Relaxed structures: PdAuSn8

The outermost plane of Sn on both faces of a (010) film of PdAuSn8 was replaced by In, Sb or Bi. The film has 20 atoms in its cell. They relaxed, at the in-plane lattice that an earlier step gave it.

A (010) film of PdAuSn8, about 12 Å thick (on the ordered crystal's own axes), relaxed in PBEsol (VASP):
20
Lattice="6.4326 0 0 0 6.5006 0 0 0 21.788" pbc="T T F"
Sn 1.088 1.071 6.605
Sn 4.256 2.121 6.617
Sn 2.176 4.379 6.617
Sn 5.344 5.429 6.605
Pd 3.216 0 8.124
Au 0 3.25 8.174
Sn 5.357 1.006 9.492
Sn 2.225 2.162 9.465
Sn 4.208 4.338 9.465
Sn 1.075 5.495 9.492
Sn 2.225 1.088 12.323
Sn 5.357 2.244 12.296
Sn 1.075 4.256 12.296
Sn 4.208 5.413 12.323
Au 0 0 13.614
Pd 3.216 3.25 13.664
Sn 4.256 1.129 15.171
Sn 1.088 2.179 15.183
Sn 5.344 4.321 15.183
Sn 2.176 5.371 15.171

A (010) film of PdAuSn8, about 12 Å thick (on the ordered crystal's own axes), with In for the outermost Sn, relaxed in PBEsol (VASP):
20
Lattice="6.4326 0 0 0 6.5006 0 0 0 21.578" pbc="T T F"
In 1.107 1.077 6.443
In 4.28 2.119 6.44
In 2.152 4.382 6.44
In 5.326 5.424 6.443
Pd 3.216 0 7.958
Au 0 3.25 8.005
Sn 5.346 1.025 9.385
Sn 2.222 2.133 9.362
Sn 4.211 4.367 9.362
Sn 1.087 5.476 9.385
Sn 2.222 1.117 12.216
Sn 5.346 2.225 12.193
Sn 1.087 4.275 12.193
Sn 4.211 5.384 12.216
Au 0 0 13.573
Pd 3.216 3.25 13.62
In 4.28 1.132 15.138
In 1.107 2.173 15.135
In 5.326 4.327 15.135
In 2.152 5.369 15.138

A (010) film of PdAuSn8, about 12 Å thick (on the ordered crystal's own axes), with Sb for the outermost Sn, relaxed in PBEsol (VASP):
20
Lattice="6.4326 0 0 0 6.5006 0 0 0 21.578" pbc="T T F"
Sb 1.202 0.905 6.322
Sb 5.23 5.595 6.322
Sb 4.211 2.025 6.428
Sb 2.221 4.476 6.428
Au 0 3.25 7.729
Pd 3.216 0 8.036
Sn 2.123 2.18 9.344
Sn 4.31 4.32 9.344
Sn 5.355 1.065 9.39
Sn 1.078 5.436 9.39
Sn 2.123 1.07 12.234
Sn 5.355 2.186 12.188
Sn 1.078 4.315 12.188
Sn 4.31 5.431 12.234
Pd 3.216 3.25 13.542
Au 0 0 13.849
Sb 4.211 1.225 15.15
Sb 2.221 5.275 15.15
Sb 1.202 2.345 15.256
Sb 5.23 4.156 15.256

A (010) film of PdAuSn8, about 12 Å thick (on the ordered crystal's own axes), with Bi for the outermost Sn, relaxed in PBEsol (VASP):
20
Lattice="6.4326 0 0 0 6.5006 0 0 0 21.578" pbc="T T F"
Bi 2.175 2.051 6.238
Bi 4.258 4.449 6.238
Bi 5.308 1.116 6.259
Bi 1.124 5.385 6.259
Pd 3.216 0 8.024
Au 0 3.25 8.039
Sn 5.35 1.014 9.432
Sn 2.209 2.166 9.401
Sn 4.224 4.335 9.401
Sn 1.083 5.487 9.432
Sn 5.35 2.237 12.146
Sn 1.083 4.264 12.146
Sn 2.209 1.084 12.177
Sn 4.224 5.416 12.177
Au 0 0 13.538
Pd 3.216 3.25 13.554
Bi 2.175 1.199 15.34
Bi 5.308 2.134 15.319
Bi 1.124 4.366 15.319
Bi 4.258 5.302 15.34
